Relaxed structures: ZrTe

Films of ZrTe with (001) faces were cut to different thicknesses. Each has the bulk's composition, and bare surfaces. The in-plane lattice was held at the bulk's, and all atoms relaxed.

The (001) surface of ZrTe (Pnma), 14.1 Å film, relaxed in PBE (Quantum ESPRESSO):
16
Lattice="7.4153 0 0 0 3.8017 0 0 0 26.0326" pbc="T T F"
Te 5.198 0.95 6.304
Zr 6.962 2.851 7.604
Zr 3.779 2.851 8.188
Te 1.543 0.95 8.787
Te 5.82 2.851 10.2
Zr 3.679 0.95 10.802
Zr 0.079 0.95 11.701
Te 2.173 2.851 12.507
Te 5.242 0.95 13.526
Zr 7.337 2.851 14.332
Zr 3.736 2.851 15.231
Te 1.595 0.95 15.833
Te 5.873 2.851 17.245
Zr 3.636 0.95 17.844
Zr 0.453 0.95 18.429
Te 2.217 2.851 19.729
